NaBe3CoF9 (Cc)

The starting structure is that of KBe3ZnF9 (P-6c2), with Zn replaced by Co, and K replaced by Na.

VASP relaxed the atoms and the lattice in PBE+U, with PBE PAW potentials (Be, F, Na_pv, Co), a 520 eV cutoff, Gaussian smearing of 0.05 eV, U = 3.32 eV on Co d and 4×4×3 k-points along the computed cell's own vectors. r2SCAN was run once at that geometry, with no U, from the same starting spins. The spins are collinear and spin–orbit coupling is left out, so no moment has an orbital part. An atom's moment is the part within a sphere round it, so the atoms' moments needn't add up to the cell's. In a test, such moments on V to Ni lay typically 0.2 to 0.4 μB from measured ordered moments. In a test, a search of spin orders like the one below ended with antiparallel spins for three in four known antiferromagnets, and with parallel ones for seven in eight ferromagnets.

Computing times, on virtual CPUs of a shared server
Method | k-points | Work | Runs | Total CPU time
PBE+U (VASP) | 4×4×3 | 1 cell of 28 atoms, relaxed | 10 | 15 h
r2SCAN (VASP) | 4×4×3 | 1 cell of 28 atoms, fixed geometry | 1 | 29 h
A total includes any relaxation, mostly from another method's geometry, and further runs for band edges, spin states, other properties or references, whose cells and meshes can differ.

The relaxed crystal lies within 0.1 Å of the higher symmetry P-6c2. In a test of crystals so near a higher symmetry, about one in twenty had stopped over 1 meV per atom short of its minimum. The PBE+U formation energy is against the pure elements, each relaxed by the same method but with no U on Co. It includes the fitted corrections of Wang et al. (2021) that the Materials Project uses: −0.462 eV for each F and −1.638 eV for each Co. In a test on known compounds, such values lay typically 0.05 eV per atom from measured enthalpies, and over 0.18 in one case of ten. It doesn't show whether the crystal is stable against other compounds.

The crystal is monoclinic (Cc). Its 28-atom cell in POSCAR format:
NaBe3CoF9
1.0
6.4417 0.0104 0.0149
-3.2119 5.5839 -0.0149
0.0224 -0.0129 9.7441
Be F Na Co
6 18 2 2
Direct
0.2361 0.9588 0.2491
0.2336 0.2754 0.7494
0.7219 0.9577 0.7493
0.0406 0.7633 0.7491
0.0416 0.2775 0.2493
0.724 0.7657 0.2494
0.0506 0.6356 0.6159
0.5896 0.9473 0.6145
0.359 0.4142 0.6168
0.3585 0.9452 0.3828
0.2434 0.2074 0.2504
0.965 0.7581 0.2465
0.7937 0.0371 0.2509
0.792 0.7559 0.7504
0.9622 0.2056 0.7509
0.2412 0.0344 0.7465
0.3638 0.9487 0.1159
0.5905 0.6412 0.3838
0.053 0.4168 0.3819
0.052 0.4098 0.1145
0.5852 0.6404 0.1168
0.0541 0.6409 0.8828
0.5826 0.9464 0.8819
0.3582 0.4089 0.8838
0.6647 0.3291 0.9992
0.6703 0.3347 0.4992
0.3324 0.6653 0.9993
0.3341 0.667 0.4993

Spin moments in μB, in the same order of atoms:
PBE+U: 0.00 0.00 0.00 0.00 0.00 0.00 0.02 0.02 0.02 0.02 0.00 0.00 0.00 0.00 0.00 0.00 0.02 0.02 0.02 0.02 0.02 0.02 0.02 0.02 0.00 0.00 2.81 2.81
r2SCAN: 0.00 0.00 0.00 0.00 0.00 0.00 0.03 0.03 0.03 0.03 0.00 0.00 0.00 0.00 0.00 0.00 0.03 0.03 0.03 0.03 0.03 0.03 0.03 0.03 0.00 0.00 2.79 2.79

Property | Method and value
Net spin moment of the 28-atom cell | PBE+U gives 6.00 μB, r2SCAN gives 6.00 μB
Formation energy | PBE+U gives −3.234 eV/atom
Volume | PBE+U gives 12.53 Å³ per atom

In PBE+U the state given has parallel spins, and a gap at the computed k-points. Its spins started with sizes of 4 μB on Co. The crystal was first relaxed from a start with parallel spins, and one other pattern of signs was then tried at that geometry. The first state was taken further. The other had antiparallel spins that cancel, and lay 2 meV per atom of Co above it. So small a difference leaves the true order open. While the symmetry was kept, the lowest of these states had partly filled d levels and no gap. So it was relaxed again with no symmetry, which lets the d orbitals fill otherwise. That lowered it by 66 meV per atom, and gave the structure and values here. The orders weren't compared again. Any distortions of under 0.02 Å were then averaged out. The crystal started in the space group P-6c2 and ended in Cc. That change may belong to this one state at 0 K, and need not be seen in a sample.